Relaxed structures: InBiO4

In InBiO4, every In atom was replaced by Al, Sc or Ga. Each began in the structure of InBiO4, and the atoms and the lattice relaxed within its symmetry.

InBiO4 (Cmmm), relaxed in LDA (ABINIT):
{"group": "Cmmm", "cell": {"a": 6.738, "b": 6.974, "c": 3.337}, "sites": [["Bi", "2a", 0, 0, 0], ["In", "2c", 0, 0.5, 0.5], ["O", "4g", 0.1946, 0.5, 0], ["O", "4j", 0, 0.192, 0.5]]}

AlBiO4 (Cmmm), relaxed in LDA (ABINIT):
{"group": "Cmmm", "cell": {"a": 6.421, "b": 6.502, "c": 3.15}, "sites": [["Al", "2c", 0, 0.5, 0.5], ["Bi", "2a", 0, 0, 0], ["O", "4g", 0.1782, 0.5, 0], ["O", "4j", 0, 0.2134, 0.5]]}

GaBiO4 (Cmmm), relaxed in LDA (ABINIT):
{"group": "Cmmm", "cell": {"a": 6.505, "b": 6.62, "c": 3.21}, "sites": [["Bi", "2a", 0, 0, 0], ["Ga", "2c", 0, 0.5, 0.5], ["O", "4g", 0.1822, 0.5, 0], ["O", "4j", 0, 0.2069, 0.5]]}

GaBiO4 (Cmmm), held on the lattice of InBiO4, relaxed in r2SCAN (VASP):
{"group": "Cmmm", "cell": {"a": 6.807, "b": 7.062, "c": 3.355}, "sites": [["Bi", "2a", 0, 0, 0], ["Ga", "2c", 0, 0.5, 0.5], ["O", "4g", 0.1819, 0.5, 0], ["O", "4j", 0, 0.2001, 0.5]]}

GaBiO4 (Cmmm), held on the lattice of InBiO4, relaxed in PBEsol (VASP):
{"group": "Cmmm", "cell": {"a": 6.808, "b": 7.067, "c": 3.359}, "sites": [["Bi", "2a", 0, 0, 0], ["Ga", "2c", 0, 0.5, 0.5], ["O", "4g", 0.1807, 0.5, 0], ["O", "4j", 0, 0.2004, 0.5]]}

GaBiO4 (Cmmm), held on the lattice of InBiO4, relaxed in LDA (ABINIT):
{"group": "Cmmm", "cell": {"a": 6.738, "b": 6.973, "c": 3.337}, "sites": [["Bi", "2a", 0, 0, 0], ["Ga", "2c", 0, 0.5, 0.5], ["O", "4g", 0.18, 0.5, 0], ["O", "4j", 0, 0.2023, 0.5]]}
